Ti3CN (R3m)

This crystal was derived from Zr3CN (R3m; itself made from Hf3N2 by substitution) by replacing Zr by Ti.

How was it computed?
PBEsol: plane-wave DFT, gave the structure
PET-OMat-S: machine-learned potential, relaxed for itself

Computing times, on virtual CPUs of a shared Intel Xeon (Granite Rapids) server
Method | k-points | One run
PBEsol | 13×13×13 | 2.2 min on 2 CPUs
PET-OMat-S | n/a | under 1 s on 1 CPU
One run is the wall time to compute the 5-atom cell from scratch, at fixed geometry with those k-points, plus any analysis of its bands, orbitals and charges, which differs between methods.

The formation energy's elemental references include diamond-cubic C. The plasma energy is the unscreened one, from the bands' slopes on the Fermi surface, which was sampled on a fine grid of its own, and not on the k-mesh. It is not the plasmon's energy, which is shifted by transitions between bands. Among metals that have been measured, Drude fits to optical data mostly come within 10% of such values for simple and noble metals. They are up to about 40% lower for transition metals and their compounds, and lower still for strongly correlated ones. The mean over directions is a root mean square. The spins were started parallel, and another order may lie lower.

Where are the atoms?
The crystal is trigonal (R3m). Its primitive cell in extended XYZ format, in Å:
5
Lattice="-3.0199 0 0 1.5099 -2.6153 0 1.5099 0.8718 7.171" pbc="T T T"
C 1.51 -0.872 5.922
N -1.51 -0.872 1.263
Ti 0 -1.744 2.335
Ti 0 0 4.812
Ti 0 0 0.009

What does the calculation predict?
Property | PBEsol | PET-OMat-S
Formation energy (eV/atom) | −1.238 | −1.155
Spin moment per atom (μB) | 0.05 | n/a
Volume per atom (Å³) | 11.33 | 11.72
Drude plasma energy (mean over directions), in eV | 2.97 | n/a

It has no band gap in PBEsol, and the states at the Fermi level are mainly Ti d.

What is known of its stability?
At 0 K, PBEsol finds it unstable against strain.